Relaxed structures: In2Ga2AlSb5

Films of In2Ga2AlSb5 with (11-20) faces were cut to different thicknesses. Each has the bulk's composition, and bare surfaces. Indices refer to the conventional cell of the ordered crystal (R3m). The in-plane lattice was held at the bulk's, and all atoms relaxed.

The (11-20) surface of In2Ga2AlSb5 (R3m), 4.5 Å film, relaxed in r2SCAN:
20
Lattice="18.4341 0.0039 0 -1.0828 7.6564 0 0 0 15.2595" pbc="T T F"
Sb 9.441 2.732 6.091
Sb 12.785 5.99 6.073
Sb 17.32 1.453 6.317
Sb 2.05 4.414 6.329
Sb 5.278 7.36 6.346
Ga 7.179 2.05 7.263
In 10.355 5.14 7.253
In 14.812 0.663 7.365
Ga -0.276 3.728 7.367
Al 2.933 6.685 7.386
Al 3.475 2.857 7.873
In 14.27 4.491 7.895
Ga -0.818 7.556 7.892
In 10.897 1.312 8.007
Ga 6.638 5.878 7.997
Sb 2.591 0.585 8.93
Sb 5.82 3.532 8.914
Sb 16.779 5.281 8.942
Sb 13.327 2.162 9.187
Sb 8.899 6.561 9.168

The (11-20) surface of In2Ga2AlSb5 (R3m), 4.5 Å film, relaxed in PBE:
20
Lattice="18.6298 -0.0003 0 -1.0961 7.7503 0 0 0 15.2595" pbc="T T F"
Sb 9.535 2.758 6.077
Sb 12.928 6.05 6.054
Sb 17.511 1.469 6.286
Sb 2.081 4.473 6.309
Sb 5.317 7.454 6.312
In 10.464 5.198 7.243
Ga 7.238 2.078 7.263
In 14.976 0.663 7.353
Ga -0.275 3.775 7.366
Al 2.962 6.77 7.384
Al 3.511 2.894 7.875
In 14.428 4.539 7.907
Ga -0.823 7.65 7.893
In 11.012 1.323 8.016
Ga 6.69 5.953 7.997
Sb 5.865 3.579 8.947
Sb 2.629 0.598 8.95
Sb 16.963 5.344 8.974
Sb 13.476 2.174 9.206
Sb 8.987 6.634 9.182

The (11-20) surface of In2Ga2AlSb5 (R3m), 6.8 Å film, relaxed in r2SCAN:
30
Lattice="18.4341 0.0039 0 -1.0828 7.6564 0 0 0 17.519" pbc="T T F"
Sb 9.552 2.567 6.146
Sb 13.048 5.692 6.135
Sb 17.583 1.221 6.361
Sb 2.246 4.221 6.358
Sb 5.408 7.238 6.357
In 10.363 5.173 6.839
In 14.862 0.639 6.892
Ga 7.112 2.08 6.999
Ga -0.24 3.698 7.064
Al 2.915 6.696 7.064
Ga 18.369 0.246 8.759
Sb 2.618 0.577 8.759
In 10.457 1.762 8.759
Sb 13.318 2.103 8.759
Al 3.094 3.267 8.759
Sb 5.782 3.586 8.759
In 13.924 4.89 8.759
Sb 16.798 5.222 8.759
Ga 6.212 6.272 8.759
Sb 8.881 6.618 8.759
Ga 7.112 2.08 10.52
Ga -0.24 3.698 10.455
Al 2.915 6.696 10.455
In 14.862 0.639 10.627
In 10.363 5.173 10.68
Sb 17.583 1.221 11.158
Sb 2.246 4.221 11.161
Sb 5.408 7.238 11.162
Sb 9.552 2.567 11.373
Sb 13.048 5.692 11.384

The (11-20) surface of In2Ga2AlSb5 (R3m), 6.8 Å film, relaxed in PBE:
30
Lattice="18.6298 -0.0003 0 -1.0961 7.7503 0 0 0 17.519" pbc="T T F"
Sb 9.652 2.586 6.119
Sb 13.187 5.752 6.106
Sb 17.779 1.234 6.328
Sb 2.286 4.279 6.335
Sb 5.456 7.321 6.323
In 10.469 5.226 6.818
In 15.026 0.638 6.869
Ga 7.177 2.102 6.98
Ga -0.236 3.748 7.048
Al 2.953 6.773 7.075
Ga 18.557 0.258 8.759
Sb 2.65 0.596 8.759
In 10.564 1.779 8.759
Sb 13.463 2.122 8.759
Al 3.116 3.321 8.759
Sb 5.827 3.631 8.759
In 14.064 4.948 8.759
Sb 16.973 5.288 8.759
Ga 6.255 6.357 8.759
Sb 8.965 6.693 8.759
Al 2.953 6.773 10.444
Ga 7.177 2.102 10.539
Ga -0.236 3.748 10.471
In 15.026 0.638 10.65
In 10.469 5.226 10.701
Sb 17.779 1.234 11.191
Sb 2.286 4.279 11.184
Sb 5.456 7.321 11.196
Sb 9.652 2.586 11.4
Sb 13.187 5.752 11.413

The (11-20) surface of In2Ga2AlSb5 (R3m), 9.0 Å film, relaxed in r2SCAN:
40
Lattice="18.4341 0.0039 0 -1.0828 7.6564 0 0 0 19.7785" pbc="T T F"
Sb 9.524 2.579 6.048
Sb 13.029 5.712 6.028
Sb 17.619 1.212 6.397
Sb 2.241 4.23 6.379
Sb 5.4 7.238 6.402
In 10.409 5.107 6.926
In 14.934 0.558 7.014
Ga 7.165 2.049 7.104
Ga -0.197 3.656 7.204
Al 2.948 6.653 7.219
In 10.591 1.649 8.523
In 14.005 4.781 8.536
Ga 0 0.156 8.72
Al 3.171 3.188 8.676
Ga 6.313 6.189 8.696
Sb 13.402 2.036 8.833
Sb 5.841 3.53 8.848
Sb 8.952 6.555 8.841
Sb 2.658 0.529 8.882
Sb 16.832 5.165 8.851
Sb 17.374 1.337 10.928
Sb 9.493 2.727 10.937
Sb 2.117 4.358 10.897
Sb 12.86 5.864 10.946
Sb 5.299 7.358 10.931
Ga 6.854 2.361 11.083
Ga -0.541 3.985 11.058
Al 2.629 7.017 11.103
In 14.547 0.952 11.242
In 10.05 5.477 11.255
Al 3.49 2.825 12.559
Ga -0.739 7.484 12.574
Ga 6.624 5.877 12.674
In 14.393 4.387 12.765
In 10.95 1.279 12.853
Sb 2.782 0.402 13.4
Sb 5.942 3.409 13.377
Sb 17.078 5.04 13.382
Sb 8.983 6.407 13.73
Sb 13.57 1.884 13.75

The (11-20) surface of In2Ga2AlSb5 (R3m), 9.0 Å film, relaxed in PBE:
40
Lattice="18.6298 -0.0003 0 -1.0961 7.7503 0 0 0 19.7785" pbc="T T F"
Sb 9.619 2.605 6.003
Sb 13.166 5.777 5.982
Sb 17.811 1.229 6.346
Sb 2.281 4.288 6.349
Sb 5.443 7.323 6.35
In 10.515 5.162 6.89
In 15.095 0.56 6.978
Ga 7.229 2.071 7.074
Ga -0.192 3.705 7.18
Al 2.987 6.73 7.22
In 10.703 1.659 8.5
In 14.152 4.83 8.514
Ga 0 0.163 8.698
Al 3.203 3.234 8.668
Ga 6.372 6.264 8.669
Sb 13.546 2.052 8.825
Sb 5.894 3.572 8.847
Sb 17.01 5.228 8.846
Sb 9.045 6.627 8.835
Sb 2.692 0.545 8.878
Sb 17.558 1.353 10.933
Sb 9.594 2.752 10.944
Sb 2.144 4.42 10.901
Sb 5.346 7.447 10.931
Sb 12.998 5.927 10.953
Ga 6.92 2.389 11.109
Ga -0.548 4.038 11.08
Al 2.655 7.109 11.11
In 14.7 0.955 11.265
In 10.155 5.534 11.279
Al 3.535 2.855 12.558
Ga -0.74 7.58 12.598
Ga 6.681 5.946 12.704
In 14.547 4.436 12.801
In 11.063 1.287 12.889
Sb 2.829 0.413 13.43
Sb 5.991 3.448 13.429
Sb 17.262 5.104 13.432
Sb 13.714 1.902 13.797
Sb 9.071 6.48 13.776
